Relaxed structures: Sn3SiO8

A uniaxial stress strained Sn3SiO8 along [001]. Positive strain is tensile. Indices refer to the conventional cell of the ordered crystal (Cmmm). On the tetragonal axes of the simpler crystal in which Si and Sn aren't told apart, [001] is of the type <001>. The atoms and the rest of the lattice relaxed, so that the only stress is the imposed one.

Sn3SiO8 (Cmmm), relaxed in PW91 (SIESTA):
{"group": "Cmmm", "cell": {"a": 6.638, "b": 6.657, "c": 6.311}, "sites": [["O", "4g", 0.191, 0, 0], ["O", "4h", 0.2188, 0, 0.5], ["O", "8n", 0, 0.318, 0.2792], ["Si", "2c", 0, 0.5, 0.5], ["Sn", "2b", 0, 0.5, 0], ["Sn", "4k", 0, 0, 0.2617]]}

Sn3SiO8 (Cmmm), +1% uniaxial strain along [001], relaxed in PBE (VASP):
{"group": "Cmmm", "cell": {"a": 6.579, "b": 6.604, "c": 6.292}, "sites": [["O", "4g", 0.1914, 0, 0], ["O", "4h", 0.2184, 0, 0.5], ["O", "8n", 0, 0.3173, 0.2782], ["Si", "2c", 0, 0.5, 0.5], ["Sn", "2b", 0, 0.5, 0], ["Sn", "4k", 0, 0, 0.2614]]}

Sn3SiO8 (Cmmm), +1% uniaxial strain along [001], relaxed in PW91 (SIESTA):
{"group": "Cmmm", "cell": {"a": 6.61, "b": 6.639, "c": 6.375}, "sites": [["O", "4g", 0.1905, 0, 0], ["O", "4h", 0.219, 0, 0.5], ["O", "8n", 0, 0.318, 0.2791], ["Si", "2c", 0, 0.5, 0.5], ["Sn", "2b", 0, 0.5, 0], ["Sn", "4k", 0, 0, 0.262]]}

Sn3SiO8 (Cmmm), +2% uniaxial strain along [001], relaxed in PBE (VASP):
{"group": "Cmmm", "cell": {"a": 6.551, "b": 6.587, "c": 6.354}, "sites": [["O", "4g", 0.191, 0, 0], ["O", "4h", 0.2186, 0, 0.5], ["O", "8n", 0, 0.3172, 0.2781], ["Si", "2c", 0, 0.5, 0.5], ["Sn", "2b", 0, 0.5, 0], ["Sn", "4k", 0, 0, 0.2617]]}

Sn3SiO8 (Cmmm), +2% uniaxial strain along [001], relaxed in PW91 (SIESTA):
{"group": "Cmmm", "cell": {"a": 6.583, "b": 6.62, "c": 6.438}, "sites": [["O", "4g", 0.19, 0, 0], ["O", "4h", 0.2191, 0, 0.5], ["O", "8n", 0, 0.318, 0.2789], ["Si", "2c", 0, 0.5, 0.5], ["Sn", "2b", 0, 0.5, 0], ["Sn", "4k", 0, 0, 0.2623]]}

Sn3SiO8 (Cmmm), +3% uniaxial strain along [001], relaxed in PBE (VASP):
{"group": "Cmmm", "cell": {"a": 6.525, "b": 6.57, "c": 6.416}, "sites": [["O", "4g", 0.1906, 0, 0], ["O", "4h", 0.2188, 0, 0.5], ["O", "8n", 0, 0.3172, 0.2779], ["Si", "2c", 0, 0.5, 0.5], ["Sn", "2b", 0, 0.5, 0], ["Sn", "4k", 0, 0, 0.2619]]}

Sn3SiO8 (Cmmm), +3% uniaxial strain along [001], relaxed in PW91 (SIESTA):
{"group": "Cmmm", "cell": {"a": 6.556, "b": 6.602, "c": 6.501}, "sites": [["O", "4g", 0.1896, 0, 0], ["O", "4h", 0.2193, 0, 0.5], ["O", "8n", 0, 0.3179, 0.2787], ["Si", "2c", 0, 0.5, 0.5], ["Sn", "2b", 0, 0.5, 0], ["Sn", "4k", 0, 0, 0.2625]]}

Sn3SiO8 (Cmmm), +3% uniaxial strain along [001], other dimensions held, relaxed in PBE (VASP):
{"group": "Cmmm", "cell": {"a": 6.607, "b": 6.622, "c": 6.416}, "sites": [["O", "4g", 0.1908, 0, 0], ["O", "4h", 0.218, 0, 0.5], ["O", "8n", 0, 0.3177, 0.2782], ["Si", "2c", 0, 0.5, 0.5], ["Sn", "2b", 0, 0.5, 0], ["Sn", "4k", 0, 0, 0.2618]]}

Sn3SiO8 (Cmmm), +3% uniaxial strain along [001], other dimensions held, relaxed in PW91 (SIESTA):
{"group": "Cmmm", "cell": {"a": 6.638, "b": 6.657, "c": 6.501}, "sites": [["O", "4g", 0.1898, 0, 0], ["O", "4h", 0.2185, 0, 0.5], ["O", "8n", 0, 0.3184, 0.2791], ["Si", "2c", 0, 0.5, 0.5], ["Sn", "2b", 0, 0.5, 0], ["Sn", "4k", 0, 0, 0.2624]]}
